Relaxed structures from a DFT study of interstitial Li in SnO2 (P42/mnm)

They can include metastable forms and reference structures, such as a clean host or a free molecule. Learned potentials proposed many of the starting structures, and made any amorphous part.

A periodic cell (LiO48Sn24, charge +1), relaxed in r2SCAN:
73
Lattice="9.5187 0 0 0 9.5187 0 0 0 9.6027" pbc="T T T"
O 1.436 1.445 0.04
O 8.058 3.296 0.003
O 6.197 6.222 0.004
O 3.293 8.079 0.041
Li 2.363 0.001 0.712
O 3.782 0.899 1.547
O 0.95 8.624 1.547
O 8.552 0.917 1.615
Sn 7.119 2.401 1.609
Sn 2.388 2.501 1.627
O 5.664 3.836 1.596
O 0.909 3.879 1.611
O 3.825 5.646 1.611
O 8.589 5.687 1.597
Sn 2.344 7.022 1.627
Sn 7.132 7.123 1.608
O 5.694 8.601 1.615
Sn 0.002 0.006 3.194
Sn 4.729 -0.001 3.195
O 1.461 1.468 3.172
O 6.171 1.467 3.19
O 3.314 3.315 3.232
O 8.039 3.301 3.205
Sn 4.779 4.759 3.22
Sn 9.473 4.763 3.219
O 1.42 6.206 3.233
O 6.214 6.22 3.205
O 3.27 8.055 3.174
O 8.079 8.055 3.191
O 3.804 0.916 4.792
O 8.588 0.922 4.792
Sn 2.358 2.375 4.811
Sn 7.116 2.365 4.801
O 0.908 3.829 4.798
O 5.672 3.833 4.814
O 3.826 5.694 4.798
O 8.579 5.689 4.814
Sn 2.375 7.146 4.812
Sn 7.135 7.158 4.801
O 0.928 8.606 4.791
O 5.662 8.6 4.793
Sn 4.737 0.011 6.394
O 1.449 1.446 6.412
O 6.185 1.467 6.406
O 3.29 3.296 6.411
O 8.052 3.308 6.386
Sn 4.734 4.768 6.4
Sn 9.518 4.753 6.4
O 1.444 6.225 6.412
O 6.201 6.213 6.386
O 3.281 8.078 6.413
O 8.065 8.057 6.405
Sn 9.513 9.513 6.393
O 3.819 0.892 8.043
O 8.555 0.942 7.964
Sn 2.37 2.372 8.007
Sn 7.125 2.421 7.982
O 0.905 3.816 8.009
O 5.666 3.85 8
O 3.829 5.707 8.01
O 8.587 5.673 7.999
Sn 7.126 7.103 7.982
Sn 2.363 7.15 8.008
O 0.914 8.631 8.041
O 5.692 8.577 7.966
Sn 9.366 0.037 9.577
O 6.246 1.463 9.593
O 3.288 3.32 9.594
Sn 4.756 4.769 9.596
Sn 9.496 4.755 9.596
O 1.446 6.202 9.594
O 8.008 8.057 9.593
Sn 4.885 9.49 9.578

A periodic cell (LiO48Sn24, charge +1), relaxed in r2SCAN:
73
Lattice="9.5187 0 0 0 9.5187 0 0 0 9.6027" pbc="T T T"
O 6.22 1.413 0.016
O 3.282 3.336 0.017
Sn 4.748 4.782 0.01
O 6.222 6.21 0.003
O 3.281 8.059 0.004
Sn 4.755 9.485 0.011
O 3.84 0.934 1.592
O 8.609 0.949 1.588
Sn 2.368 2.366 1.602
Sn 7.133 2.383 1.601
O 0.895 3.8 1.584
O 5.664 3.817 1.592
O 3.832 5.692 1.604
O 8.61 5.684 1.585
Sn 2.349 7.122 1.594
Sn 7.156 7.145 1.593
O 0.894 8.582 1.589
O 5.67 8.575 1.604
Sn 4.748 0.001 3.191
Sn 9.504 0.012 3.192
O 1.452 1.45 3.207
O 6.234 1.43 3.202
O 3.269 3.32 3.2
O 8.051 3.3 3.205
Sn 0.002 4.736 3.189
Sn 4.755 4.75 3.191
O 1.472 6.173 3.203
O 6.217 6.201 3.176
O 3.286 8.069 3.179
O 8.031 8.095 3.204
O 3.831 0.93 4.795
Sn 2.376 2.38 4.796
Sn 7.13 2.371 4.797
O 5.673 3.82 4.795
O 3.852 5.686 4.797
O 8.58 5.716 4.752
Sn 2.411 7.133 4.777
Sn 7.091 7.134 4.775
O 0.916 8.546 4.756
O 5.648 8.581 4.798
O 8.648 0.95 4.854
O 0.856 3.801 4.851
O 1.476 1.407 6.422
O 6.202 1.446 6.391
O 3.296 3.308 6.392
O 8.027 3.343 6.423
Sn 4.761 4.758 6.391
Sn 9.47 4.912 6.373
O 1.463 6.247 6.39
O 6.23 6.187 6.398
O 8.042 8.017 6.389
O 3.272 8.083 6.398
Sn 0.031 9.356 6.377
Sn 4.742 9.512 6.392
Li 9.515 2.376 6.914
O 8.645 0.984 7.924
O 0.854 3.762 7.924
O 3.876 0.932 8.011
Sn 2.469 2.389 8.019
Sn 7.033 2.362 8.02
O 5.628 3.821 8.01
O 3.842 5.686 7.989
O 8.599 5.716 8.02
Sn 2.396 7.13 8.007
Sn 7.107 7.138 8.007
O 0.904 8.551 8.021
O 5.66 8.581 7.99
Sn 9.512 0.017 9.594
O 1.47 1.455 9.577
O 8.032 3.295 9.577
Sn 9.509 4.73 9.586
O 1.473 6.159 9.582
O 8.033 8.106 9.582

A periodic cell (LiO48Sn24, charge +1), relaxed in r2SCAN:
73
Lattice="9.5187 0 0 0 9.5187 0 0 0 9.6027" pbc="T T T"
Sn 9.498 0.042 0.013
O 6.171 1.48 0.002
O 3.299 3.284 0.003
Sn 9.491 4.721 0.012
O 1.377 6.222 0.038
O 8.086 8.062 0.039
O 3.773 0.889 1.589
O 8.562 0.913 1.612
Sn 2.349 2.38 1.601
Sn 7.12 2.38 1.603
O 0.907 3.849 1.612
O 5.697 3.872 1.592
O 3.801 5.666 1.582
O 8.517 5.654 1.582
Sn 2.379 7.146 1.593
Sn 7.087 7.131 1.593
O 0.953 8.628 1.582
O 5.66 8.609 1.583
Sn 4.739 0.003 3.189
O 1.413 1.463 3.191
O 6.167 1.48 3.195
O 3.301 3.281 3.195
O 8.055 3.299 3.192
Sn 4.729 4.757 3.189
Sn 9.479 4.79 3.196
O 1.416 6.25 3.197
O 6.147 6.245 3.199
O 3.318 8.036 3.197
O 8.048 8.032 3.197
Sn 9.506 9.491 3.195
O 3.765 0.896 4.782
O 8.562 0.909 4.779
Sn 2.333 2.379 4.782
Sn 7.132 2.386 4.783
O 0.908 3.858 4.782
O 5.701 3.869 4.785
O 3.801 5.656 4.805
O 8.508 5.653 4.813
Sn 2.383 7.143 4.8
Sn 7.083 7.139 4.802
O 0.956 8.627 4.812
O 5.664 8.624 4.805
Sn 9.495 0.037 6.38
Sn 4.725 0.071 6.377
O 1.413 1.486 6.403
O 6.173 1.498 6.381
O 3.301 3.257 6.381
O 8.053 3.278 6.404
Sn 4.74 4.698 6.381
Sn 9.49 4.729 6.383
O 1.381 6.231 6.363
O 8.083 8.053 6.361
O 6.098 6.312 6.487
O 3.37 7.969 6.474
Li 4.732 7.144 7.742
O 3.791 0.913 7.996
O 8.538 0.896 7.997
Sn 2.359 2.395 7.998
Sn 7.112 2.37 7.998
O 5.671 3.84 7.998
O 0.93 3.866 7.996
O 3.735 5.623 7.981
O 8.603 5.666 8
Sn 2.183 7.096 8.006
Sn 7.286 7.19 8.008
O 0.859 8.614 7.996
O 5.731 8.655 7.983
O 6.13 6.3 9.52
O 3.336 7.98 9.509
Sn 4.729 0.023 9.598
O 1.418 1.489 9.59
O 8.053 3.273 9.591
Sn 4.741 4.736 9.6

A periodic cell (LiO96Sn48, charge +1), relaxed in r2SCAN:
145
Lattice="-9.5187 -9.5187 0 9.5187 -9.5187 0 0 -9.5187 9.6027" pbc="T T T"
O 1.452 -17.601 0.038
O -1.451 -15.74 0
Sn 4.767 -14.27 0.001
O -3.31 -12.816 0
O 1.452 -12.826 0.003
O -6.214 -10.955 0.037
O 3.304 -10.978 0.003
Sn 0.001 -9.516 0
Sn 4.757 -9.522 0
O 1.454 -8.059 0.003
O -1.457 -6.21 0.004
O 3.305 -6.211 0.003
Sn -0.008 -4.768 0.001
O -3.304 -3.308 0.004
Li -7.141 -9.52 0.721
O -0.943 -18.117 1.613
Sn -2.392 -16.647 1.603
Sn 2.395 -16.543 1.626
O -3.833 -15.2 1.599
O 0.914 -15.176 1.607
O -5.674 -13.38 1.608
O -0.928 -13.356 1.599
O 3.829 -13.361 1.605
Sn -7.155 -12.013 1.626
Sn -2.369 -11.909 1.603
Sn 2.376 -11.897 1.603
Sn 7.131 -11.904 1.607
O -8.551 -10.418 1.553
O -3.819 -10.44 1.613
O 0.92 -10.444 1.6
O 5.687 -10.445 1.601
O -5.728 -8.62 1.553
O -0.929 -8.592 1.601
O 3.838 -8.594 1.6
Sn -2.373 -7.132 1.607
Sn 2.382 -7.14 1.603
O -3.84 -5.688 1.603
O 0.928 -5.676 1.605
O -0.92 -3.83 1.603
O -1.432 -20.494 3.191
Sn 0.014 -19.035 3.2
O -3.306 -17.58 3.202
O 1.473 -17.573 3.175
O -6.211 -15.736 3.205
O -1.455 -15.731 3.2
O 3.321 -15.716 3.228
Sn -4.746 -14.294 3.213
Sn -0.014 -14.262 3.213
Sn 4.776 -14.261 3.208
O -8.082 -12.84 3.228
O -3.305 -12.825 3.201
O 1.451 -12.82 3.205
O 6.224 -12.816 3.209
O -6.234 -10.982 3.176
O -1.455 -10.976 3.201
O 3.305 -10.973 3.202
Sn -4.775 -9.521 3.2
Sn -0.003 -9.517 3.198
Sn 4.761 -9.521 3.198
O -3.328 -8.062 3.191
O 1.453 -8.064 3.202
O -1.466 -6.221 3.209
Sn -0.018 -4.776 3.208
Sn -2.366 -21.408 4.804
Sn 2.385 -21.418 4.812
O -3.829 -19.959 4.802
O 0.938 -19.956 4.794
O -0.912 -18.112 4.796
O 3.82 -18.119 4.794
Sn -2.375 -16.665 4.801
Sn 2.373 -16.657 4.812
Sn 7.123 -16.667 4.804
O -3.831 -15.211 4.811
O 0.924 -15.198 4.8
O 5.682 -15.197 4.806
O -5.685 -13.358 4.8
O 8.594 -13.358 4.806
O -0.93 -13.345 4.811
O 3.837 -13.34 4.802
Sn -2.385 -11.891 4.801
Sn 2.379 -11.893 4.801
O -3.848 -10.444 4.796
O 0.925 -10.441 4.801
O -0.932 -8.597 4.802
O 3.833 -8.596 4.801
Sn 2.379 -7.144 4.801
O 0.922 -5.697 4.802
Sn 0.006 -23.811 6.4
O 1.456 -22.348 6.405
O -1.44 -20.497 6.403
O 3.302 -20.494 6.406
Sn -4.763 -19.03 6.396
Sn 0.005 -19.038 6.403
Sn 4.753 -19.037 6.403
O -3.304 -17.582 6.408
O 1.456 -17.581 6.406
O 6.197 -17.578 6.403
O -6.21 -15.748 6.409
O -1.448 -15.73 6.394
O 3.301 -15.727 6.405
O 8.056 -15.733 6.399
Sn -4.764 -14.284 6.405
Sn 0.004 -14.272 6.404
Sn 4.752 -14.264 6.4
O -3.312 -12.826 6.394
O 1.45 -12.808 6.409
O 6.22 -12.822 6.399
O -1.456 -10.974 6.408
O 3.298 -10.963 6.411
Sn 0.003 -9.525 6.396
O 1.46 -8.074 6.411
O 0.924 -24.739 8.011
O -0.919 -22.884 7.998
O 3.835 -22.874 8.004
Sn -2.361 -21.436 7.997
Sn 2.377 -21.42 8.008
O -3.811 -19.978 7.973
O 0.925 -19.963 8.004
O 5.68 -19.965 8
O -5.687 -18.144 8.041
O -0.922 -18.109 8
O 3.833 -18.111 8.004
O 8.569 -18.097 7.973
Sn -7.136 -16.665 8.003
Sn 2.381 -16.655 8.008
Sn -2.362 -16.643 7.993
Sn 7.118 -16.639 7.997
O -3.833 -15.204 8.006
O 0.923 -15.2 8.004
O 5.677 -15.191 7.998
O -0.927 -13.352 8.006
O 3.834 -13.335 8.011
Sn -2.398 -11.913 7.993
Sn 2.376 -11.891 8.004
O 0.927 -10.412 8.041
O 3.302 -25.242 9.597
Sn -0.005 -23.793 9.599
O -1.464 -20.488 9.6
O 8.036 -20.505 9.599
Sn -4.629 -19.061 9.58
Sn 9.387 -19.014 9.58
O -3.277 -17.569 9.6
O 6.221 -17.587 9.601
Sn 4.763 -14.282 9.599
O 1.456 -12.833 9.598

A periodic cell (LiO48Sn24, charge +1), relaxed in r2SCAN:
73
Lattice="9.5187 0 0 0 9.5187 0 0 0 9.6027" pbc="T T T"
O 1.38 1.53 0.003
O 8.107 3.276 -0.001
O 6.194 6.244 0
O 3.4 7.996 0.003
Li 2.401 0.014 0.081
O 3.76 0.832 1.506
O 1.028 8.701 1.508
O 8.557 0.918 1.639
Sn 2.394 2.432 1.612
Sn 7.147 2.419 1.615
O 0.953 3.874 1.614
O 5.709 3.867 1.591
O 3.827 5.65 1.614
O 8.592 5.657 1.591
Sn 2.384 7.095 1.61
Sn 7.153 7.103 1.615
O 5.745 8.607 1.641
Sn 4.738 0.008 3.194
O 1.461 1.483 3.191
O 6.165 1.492 3.183
O 3.357 3.273 3.206
O 8.079 3.292 3.217
Sn 4.786 4.759 3.211
Sn 9.515 4.765 3.21
O 6.218 6.235 3.216
O 1.421 6.255 3.204
O 3.319 8.044 3.189
O 8.134 8.033 3.182
Sn 0.042 9.517 3.194
O 3.805 0.9 4.799
O 8.592 0.892 4.799
Sn 2.386 2.388 4.802
Sn 7.135 2.351 4.8
O 5.711 3.844 4.802
O 0.959 3.866 4.8
O 3.82 5.66 4.8
O 8.588 5.683 4.801
Sn 2.395 7.139 4.801
Sn 7.164 7.173 4.8
O 0.972 8.623 4.799
O 5.706 8.633 4.8
Sn 4.739 0.01 6.405
O 1.46 1.48 6.41
O 6.168 1.492 6.418
O 3.355 3.27 6.4
O 8.081 3.293 6.382
Sn 0 4.764 6.391
Sn 4.781 4.761 6.392
O 6.217 6.234 6.383
O 1.425 6.255 6.4
O 3.318 8.047 6.411
O 8.131 8.033 6.417
Sn 0.04 9.516 6.404
O 8.557 0.921 7.959
Sn 2.393 2.417 7.994
Sn 7.148 2.422 7.985
O 0.952 3.867 7.988
O 5.709 3.869 8.009
O 3.827 5.659 7.989
O 8.592 5.655 8.008
Sn 2.384 7.109 7.994
Sn 7.153 7.101 7.985
O 5.746 8.602 7.957
O 3.767 0.83 8.095
O 1.016 8.696 8.088
Sn 9.353 0.052 9.598
O 6.269 1.473 9.601
O 3.325 3.298 9.602
Sn 0.016 4.749 9.601
Sn 4.761 4.774 9.601
O 1.454 6.224 9.601
O 8.038 8.045 9.601
Sn 4.952 9.467 9.599

A periodic cell (LiO48Sn24, charge +1), relaxed in HSE06:
73
Lattice="9.5187 0 0 0 9.5187 0 0 0 9.6027" pbc="T T T"
O 1.444 1.443 0.037
O 8.055 3.296 0.003
O 6.198 6.224 0.003
O 3.287 8.08 0.037
Li 2.365 0.001 0.718
O 3.782 0.896 1.551
O 8.561 0.918 1.609
Sn 7.12 2.397 1.607
Sn 2.383 2.494 1.627
O 5.665 3.838 1.597
O 0.908 3.878 1.611
O 3.825 5.645 1.61
O 8.587 5.684 1.597
Sn 2.35 7.03 1.627
Sn 7.131 7.126 1.608
O 0.951 8.627 1.552
O 5.688 8.603 1.609
Sn 0.002 0.006 3.195
O 1.461 1.472 3.176
O 6.175 1.468 3.191
O 3.311 3.313 3.227
O 8.038 3.299 3.203
Sn 4.777 4.761 3.219
Sn 9.475 4.762 3.219
O 1.423 6.209 3.227
O 6.214 6.222 3.204
O 3.271 8.052 3.176
O 8.075 8.055 3.191
Sn 4.731 9.515 3.195
O 3.808 0.914 4.791
O 8.588 0.92 4.793
Sn 2.36 2.376 4.81
Sn 7.116 2.367 4.801
O 0.907 3.832 4.8
O 5.671 3.838 4.812
O 3.826 5.691 4.8
O 8.581 5.684 4.812
Sn 2.372 7.147 4.81
Sn 7.135 7.155 4.801
O 0.924 8.609 4.792
O 5.663 8.602 4.793
Sn 4.736 0.008 6.393
O 1.452 1.451 6.412
O 6.187 1.466 6.404
O 3.291 3.296 6.41
O 8.049 3.305 6.39
Sn 4.736 4.769 6.401
Sn 9.516 4.754 6.401
O 1.443 6.226 6.41
O 6.203 6.217 6.39
O 3.28 8.073 6.412
O 8.063 8.056 6.404
Sn 9.515 9.513 6.394
O 3.824 0.895 8.037
O 8.562 0.94 7.97
Sn 2.372 2.375 8.006
Sn 7.125 2.415 7.984
O 0.905 3.821 8.01
O 5.666 3.851 8.002
O 3.828 5.703 8.009
O 8.586 5.671 8.001
Sn 2.36 7.149 8.006
Sn 7.126 7.108 7.984
O 0.909 8.629 8.038
O 5.687 8.581 7.971
Sn 9.375 0.026 9.577
O 6.243 1.463 9.594
O 3.286 3.317 9.599
Sn 4.755 4.767 9.597
Sn 9.496 4.756 9.597
O 1.448 6.205 9.599
O 8.008 8.059 9.594
Sn 4.874 9.497 9.578

A periodic cell (LiO48Sn24, net moment 1 μB), relaxed in HSE06:
73
Lattice="9.5187 0 0 0 9.5187 0 0 0 9.6027" pbc="T T T"
O 1.443 1.442 0.038
O 8.056 3.298 0.003
O 6.196 6.223 0.003
O 3.289 8.081 0.038
Li 2.366 0.001 0.724
O 0.952 8.624 1.549
O 3.781 0.899 1.552
O 8.559 0.922 1.612
Sn 7.12 2.397 1.608
Sn 2.385 2.495 1.627
O 5.667 3.837 1.595
O 0.91 3.878 1.61
O 3.823 5.644 1.612
O 8.584 5.685 1.597
Sn 2.348 7.028 1.627
Sn 7.131 7.125 1.608
O 5.691 8.6 1.609
Sn 0.003 0.007 3.195
O 1.46 1.471 3.176
O 6.173 1.468 3.19
O 3.314 3.315 3.229
O 8.039 3.301 3.204
Sn 4.777 4.76 3.219
Sn 9.474 4.763 3.219
O 1.419 6.207 3.229
O 6.213 6.221 3.204
O 3.272 8.052 3.177
O 8.078 8.055 3.19
Sn 4.73 9.515 3.195
O 3.806 0.915 4.793
O 8.584 0.921 4.794
Sn 2.36 2.376 4.811
Sn 7.116 2.367 4.801
O 0.908 3.83 4.798
O 5.674 3.836 4.812
O 3.825 5.692 4.801
O 8.578 5.686 4.814
Sn 2.372 7.147 4.811
Sn 7.135 7.156 4.801
O 0.926 8.608 4.791
O 5.667 8.601 4.792
Sn 4.736 0.008 6.393
O 1.451 1.449 6.411
O 6.186 1.466 6.405
O 3.292 3.297 6.41
O 8.05 3.307 6.388
Sn 4.735 4.768 6.401
Sn 9.516 4.754 6.401
O 1.44 6.225 6.41
O 6.201 6.215 6.388
O 3.281 8.074 6.411
O 8.065 8.056 6.405
Sn 9.515 9.513 6.393
O 3.823 0.896 8.038
O 8.561 0.944 7.97
Sn 2.372 2.373 8.007
Sn 7.125 2.416 7.983
O 0.906 3.818 8.008
O 5.668 3.851 8
O 3.827 5.704 8.01
O 8.583 5.672 8.002
Sn 2.36 7.15 8.006
Sn 7.126 7.106 7.983
O 0.91 8.626 8.036
O 5.69 8.578 7.967
Sn 9.376 0.028 9.577
O 6.243 1.462 9.593
O 3.288 3.32 9.597
Sn 4.756 4.768 9.596
Sn 9.495 4.755 9.596
O 1.445 6.203 9.597
O 8.008 8.06 9.593
Sn 4.875 9.495 9.577

A periodic cell (LiO48Sn24, charge +1), relaxed in DD-RSH-CAM:
73
Lattice="9.5187 0 0 0 9.5187 0 0 0 9.6027" pbc="T T T"
O 1.45 1.441 0.035
O 3.282 3.314 0
O 8.052 3.296 0.002
O 1.451 6.208 0
O 6.2 6.225 0.002
O 3.281 8.081 0.035
Li 2.365 0.001 0.719
O 3.781 0.892 1.553
O 8.566 0.915 1.605
Sn 7.121 2.396 1.607
Sn 2.378 2.491 1.627
O 5.663 3.84 1.598
O 0.906 3.879 1.609
O 3.827 5.644 1.609
O 8.588 5.682 1.598
Sn 2.355 7.032 1.627
Sn 7.13 7.126 1.607
O 0.952 8.632 1.554
O 5.684 8.606 1.605
Sn -0.001 0.007 3.196
O 1.461 1.475 3.179
O 6.18 1.469 3.191
O 3.306 3.312 3.223
O 8.036 3.298 3.202
Sn 4.774 4.761 3.218
Sn 9.477 4.762 3.218
O 1.428 6.21 3.223
O 6.216 6.224 3.202
O 3.271 8.048 3.179
O 8.071 8.053 3.191
Sn 4.734 9.513 3.196
O 3.812 0.912 4.791
O 8.588 0.919 4.793
Sn 2.362 2.378 4.81
Sn 7.117 2.37 4.801
O 0.904 3.834 4.801
O 5.668 3.841 4.81
O 3.828 5.689 4.801
O 8.584 5.681 4.81
Sn 2.37 7.146 4.81
Sn 7.134 7.152 4.801
O 0.92 8.611 4.792
O 5.663 8.603 4.793
Sn 4.737 0.006 6.393
O 1.454 1.454 6.412
O 6.19 1.468 6.403
O 3.289 3.295 6.41
O 8.045 3.302 6.392
Sn 4.738 4.768 6.401
Sn 9.513 4.755 6.401
O 1.445 6.227 6.41
O 6.207 6.22 6.392
O 3.278 8.069 6.411
O 8.06 8.055 6.403
Sn 9.514 9.515 6.394
O 3.827 0.896 8.033
O 8.565 0.936 7.975
Sn 2.373 2.377 8.005
Sn 7.124 2.412 7.984
O 0.903 3.825 8.01
O 5.664 3.852 8.003
O 3.83 5.698 8.01
O 8.587 5.67 8.002
Sn 2.36 7.147 8.005
Sn 7.127 7.11 7.985
O 0.905 8.628 8.034
O 5.685 8.585 7.976
Sn 9.379 0.02 9.577
O 6.244 1.464 9.595
Sn 4.755 4.766 9.597
Sn 9.496 4.757 9.597
O 8.006 8.058 9.595
Sn 4.871 9.502 9.577

A periodic cell (LiO48Sn24, net moment 1 μB), relaxed in DD-RSH-CAM:
73
Lattice="9.5187 0 0 0 9.5187 0 0 0 9.6027" pbc="T T T"
O 1.449 1.44 0.036
O 8.053 3.297 0.002
O 6.199 6.224 0.002
O 3.283 8.082 0.036
Li 2.366 0.001 0.725
O 3.781 0.894 1.554
O 8.563 0.918 1.607
Sn 7.121 2.396 1.607
Sn 2.38 2.492 1.627
O 5.666 3.839 1.597
O 0.908 3.879 1.609
O 3.825 5.643 1.611
O 8.585 5.683 1.598
Sn 2.353 7.03 1.628
Sn 7.13 7.126 1.607
O 0.952 8.629 1.551
O 5.688 8.604 1.605
Sn 0 0.008 3.196
O 1.46 1.474 3.18
O 6.177 1.469 3.19
O 3.308 3.314 3.225
O 8.037 3.3 3.203
Sn 4.775 4.761 3.219
Sn 9.476 4.762 3.218
O 1.424 6.209 3.225
O 6.214 6.222 3.203
O 3.272 8.049 3.18
O 8.074 8.053 3.19
Sn 4.733 9.514 3.195
O 3.811 0.913 4.793
O 8.585 0.92 4.795
Sn 2.362 2.377 4.811
Sn 7.117 2.37 4.801
O 0.905 3.833 4.8
O 5.67 3.84 4.81
O 3.827 5.69 4.802
O 8.581 5.682 4.812
Sn 2.37 7.146 4.811
Sn 7.135 7.153 4.801
O 0.922 8.61 4.791
O 5.666 8.602 4.792
Sn 4.737 0.006 6.393
O 1.452 1.452 6.411
O 6.189 1.468 6.403
O 3.29 3.297 6.41
O 8.047 3.304 6.391
Sn 4.738 4.768 6.401
Sn 9.513 4.755 6.401
O 1.442 6.226 6.409
O 6.204 6.218 6.391
O 3.279 8.07 6.411
O 8.062 8.055 6.403
Sn 9.514 9.516 6.393
O 3.826 0.896 8.034
O 8.563 0.94 7.974
Sn 2.373 2.376 8.006
Sn 7.125 2.414 7.984
O 0.904 3.823 8.008
O 5.667 3.852 8.001
O 3.829 5.7 8.011
O 8.584 5.671 8.003
Sn 2.36 7.147 8.005
Sn 7.126 7.109 7.984
O 0.906 8.626 8.032
O 5.687 8.582 7.972
Sn 9.379 0.022 9.576
O 6.244 1.462 9.594
O 3.284 3.317 9.601
Sn 4.756 4.766 9.597
Sn 9.495 4.756 9.597
O 1.448 6.206 9.601
O 8.007 8.06 9.594
Sn 4.872 9.5 9.576
